Computed properties of MgLaNi2Sb2 (P-3m1)

MgLaNi2Sb2 was modelled from MgLaNi2As2 (P-3m1) by replacing As by Sb.

The geometry is from r2SCAN (our DFT code, 500 eV cutoff) under symmetry constraints. Values from the hybrid HSE06 (our DFT code) and PBEsol (our DFT code) follow a separate relaxation.

Computing times, on virtual CPUs of a shared AMD EPYC server
Method | k-points | One run
r2SCAN (our DFT code) | 10×10×5 | 44 s on 1 CPU
PBEsol (our DFT code) | 10×10×5 | 27 s on 1 CPU
SCAN (VASP) | 10×10×5 | not given
HSE06 (our DFT code) | 8×8×4 | 71 s on 4 CPUs
RPA@r2SCAN (VASP) | n/a | not given
PBEsol+DMFT (w2dynamics) | 10×10×6 | not given
One run is the wall time to compute the 6-atom cell from scratch, at fixed geometry with those k-points, plus any analysis of its bands, orbitals and charges, which differs between methods. The RPA's time for a cell covers about twenty starts of its program, on the primitive cell and several k-meshes, which count as one run. DMFT's k-points and times are for primitive cells, which can have fewer atoms, and one run covers its bands and all the iterations of its loop.

The properties listed below are for a state with no moment on Ni. HSE06 tends to make a metal's bands too wide and its moments too large, so a GGA is often nearer to measurement. The density of states is a broadened average over interpolated bands, and can be 20% or more from the value at the Fermi level itself.

The crystal is trigonal (P-3m1). Its primitive cell in POSCAR format:
MgLaNi2Sb2
1.0
4.3686 0 0
-2.1843 3.7833 0
0 0 7.3455
Mg Ni Sb La
1 2 2 1
Direct
0 0 0.5
0.3333 0.6667 0.3472
0.6667 0.3333 0.6528
0.3333 0.6667 0.72
0.6667 0.3333 0.28
0 0 0

At 0 K, r2SCAN finds no imaginary vibration at the zone centre. The RPA's numerical error is about 5 meV per atom in a crystal with a clear gap and 15 in one without, or at times three times that, so it doesn't resolve smaller differences. Its formation energies count from magnetic elements whose own energies can be 0.1 to 0.2 eV per atom off. In RPA@r2SCAN (VASP), at the r2SCAN geometry, this crystal's formation energy from the elements is −0.704 eV/atom.

Property | Method and value
Formation energy (eV/atom) | r2SCAN gives −0.687, HSE06 gives −0.777, PBEsol gives −0.657
Volume per atom (Å³) | r2SCAN gives 20.23, HSE06 gives 20.03, PBEsol gives 19.65
Bulk modulus (GPa) | HSE06 gives 93, PBEsol gives 96
Density of states at E_F (states/eV per atom) | r2SCAN gives 0.51, HSE06 gives 0.39, PBEsol gives 0.52
Shear modulus (GPa) | HSE06 gives 44, PBEsol gives 44
Debye temperature from elasticity (K) | HSE06 gives 300, PBEsol gives 301

It has no band gap in r2SCAN. It has none in HSE06 either. The machine-learned potential SevenNet-0 disagrees on the shear modulus, giving 22 GPa. TM in the program VASP has no result, as its relaxation didn't settle in 14 steps. Dynamical mean-field theory (PBEsol+DMFT in w2dynamics; U = 8.5 eV and J = 0.93 eV on Ni d; a static U of 2 eV on Sb p; no 4f states) describes the paramagnet at 600 K. Such results depend on U and J, and some true Mott insulators stay metals. The paramagnet is a Fermi liquid. It has a mass enhancement of 1.2 and no large unscreened d moment.